Cs2MoOCl5 (I4mm)

The starting structure is a calculated one from the Alexandria database (agm005167644).

How was it computed?
We optimised the atoms and lattice with plane-wave HSE06 in our DFT code, keeping the symmetry. We then ran PBEsol+U (VASP; U = 3.5 eV on Mo d) on the result. For comparison we relaxed it with r2SCAN (our DFT code).

Computing times, on virtual CPUs of a shared Intel Xeon server
Method | k-points | One run
HSE06 (our DFT code) | 3×3×3 | 3.5 min on 2 CPUs
r2SCAN (our DFT code) | 5×5×5 | 2.6 min on 2 CPUs
PBEsol+U (VASP) | 5×5×5 | not given
TASK (VASP) | 5×5×5 | not given
r2SCAN (our DFT code, second run) | 5×5×5 | 2.2 min on 1 CPU
SCAN0 (VASP) | 3×3×3 | not given
One run is the wall time to compute the 9-atom cell from scratch, at fixed geometry with those k-points, plus any analysis of its bands, orbitals and charges, which differs between methods. Semilocal runs correct the energies, forces and stresses of HSE06 (our DFT code) for a coarse k-mesh, and a single run's time leaves them out.

The HSE06 k-mesh is coarse, which can put its gap about 0.05 eV off. Bulk Cs2MoOCl5 was computed with parallel spins. At its relaxed geometry under PBEsol, the lower of two antiparallel starts ends within 15 meV per magnetic atom, so the true order is left open.

What does the calculation predict?
Property | HSE06 | r2SCAN | PBEsol+U
Band gap (eV) | 2.71 | 1.49 | 2.42
Formation energy (eV/atom) | −1.735 | −1.888 | n/a
Spin moment per atom (μB) | 0.11 | 0.11 | 0.11
Volume per atom (Å³) | 31.80 | 30.31 | n/a

SCAN0 typically makes a semiconductor's gap 0.7 eV too wide. The hybrid SCAN0 in the program VASP disagrees on the band gap, giving 4.05 eV. Local-orbital LDA in the program CP2K disagrees on the band gap, giving 0.48 eV. PBEsol+DMFT in the program w2dynamics has no result, as its self-consistent loop didn't settle.

What is known of its stability?
At 0 K, HSE06 finds no imaginary vibration at the zone centre, though the machine-learned potential CHGNet 0.3.0 finds a vibration that is very soft or unstable.

Where are the atoms?
data_Cs2MoOCl5
_symmetry_space_group_name_H-M 'I4mm'
_symmetry_Int_Tables_number 107
_cell_length_a 7.396
_cell_length_b 7.396
_cell_length_c 10.465
_cell_angle_alpha 90
_cell_angle_beta 90
_cell_angle_gamma 90
loop_
_atom_site_label
_atom_site_fract_x
_atom_site_fract_y
_atom_site_fract_z
O1 0 0 0.0729
Cl1 0 0 0.4758
Cl2 0.2286 0.2286 0.2515
Mo1 0 0 0.2316
Cs1 0 0.5 0.4998